Monoclinic Mn4S5O3 from first principles

Mn4S5O3 was built from MnO2 (Pnma) by replacing 62.5% of the O by S in an ordered pattern.

How was it computed?
The geometry is from PBEsol (VASP, 520 eV cutoff) under symmetry constraints. Values from the machine-learned potential PET-OMat-S follow a separate relaxation.

Computing times, on virtual CPUs of a shared server
Method | k-points | One run
PBEsol (VASP) | 3×10×6 | 2.5 min on 12 CPUs
PET-OMat-S | n/a | under 1 s on 1 CPU
One run is the wall time to compute the 12-atom cell from scratch, at fixed geometry with those k-points, plus any analysis of its bands, orbitals and charges, which differs between methods.

The formation energy's elemental references include antiferromagnetic fcc Mn and the S8 molecule. Bulk Mn4S5O3 was computed with parallel spins. At its relaxed geometry under PBEsol, one antiparallel start ends about 40 meV per magnetic atom lower, so the moment, gap and stability given are not the ground state's.

Where are the atoms?
The crystal is monoclinic (Pm). Its primitive cell in extended XYZ format, in Å:
12
Lattice="0 0.4221 9.8787 -3.0587 0 0 0 -5.6123 -0.2216" pbc="T T T"
S -2.294 -2.891 7.088
S -0.765 -1.934 2.323
S -0.765 -0.077 7.55
S -0.765 -4.436 0.008
S -2.294 -1.097 4.751
O -2.294 -4.655 2.503
O -2.294 -1.615 9.602
O -0.765 -4.3 4.845
Mn -2.294 -4.911 5.901
Mn -0.765 -5.447 3.353
Mn -0.765 -2.197 8.561
Mn -2.294 -3.194 1.235

What does the calculation predict?
Property | Method and value
Formation energy (eV/atom) | PBEsol gives −0.896
Spin moment per atom (μB) | PBEsol gives 0.95
Volume per atom (Å³) | PBEsol gives 14.11, PET-OMat-S gives 16.19
Bulk modulus (GPa) | PET-OMat-S gives 45

It has no band gap in PBEsol, and the states at the Fermi level are mainly Mn d and S p.

What is known of its stability?
At 0 K, PET-OMat-S finds no imaginary vibration in a supercell of 24 atoms. Its PBEsol energy of mixing from MnO2 and MnS2 in the Pnma structure is +96 meV/atom.